Relaxed structures: HfTiO4

Biaxial strain was applied to HfTiO4 in the (110) plane. Positive strain is tensile. The atoms and the rest of the lattice relaxed, so that the only stress is the imposed one.

HfTiO4 (I-4m2), +0.5% biaxial strain in the (110) plane, relaxed in LDA (GPAW):
{"group": "F222", "cell": {"a": 5.418, "b": 5.478, "c": 10.014}, "sites": [["Hf", "4c", 0.25, 0.25, 0.25], ["O", "8g", 0, 0, 0.1953], ["O", "8h", 0.25, 0.25, 0.0372], ["Ti", "4a", 0, 0, 0]]}

HfTiO4 (I-4m2), +1% biaxial strain in the (110) plane, relaxed in LDA (GPAW):
{"group": "F222", "cell": {"a": 5.385, "b": 5.505, "c": 10.064}, "sites": [["Hf", "4c", 0.25, 0.25, 0.25], ["O", "8g", 0, 0, 0.1948], ["O", "8h", 0.25, 0.25, 0.0379], ["Ti", "4a", 0, 0, 0]]}

HfTiO4 (I-4m2), +1.5% biaxial strain in the (110) plane, relaxed in LDA (GPAW):
{"group": "F222", "cell": {"a": 5.352, "b": 5.532, "c": 10.114}, "sites": [["Hf", "4c", 0.25, 0.25, 0.25], ["O", "8g", 0, 0, 0.1943], ["O", "8h", 0.25, 0.25, 0.0385], ["Ti", "4a", 0, 0, 0]]}

HfTiO4 (I-4m2), +1.5% biaxial strain in the (110) plane, other dimensions held, relaxed in LDA (GPAW):
{"group": "F222", "cell": {"a": 5.45, "b": 5.532, "c": 10.114}, "sites": [["Hf", "4c", 0.25, 0.25, 0.25], ["O", "8g", 0, 0, 0.1947], ["O", "8h", 0.25, 0.25, 0.0385], ["Ti", "4a", 0, 0, 0]]}
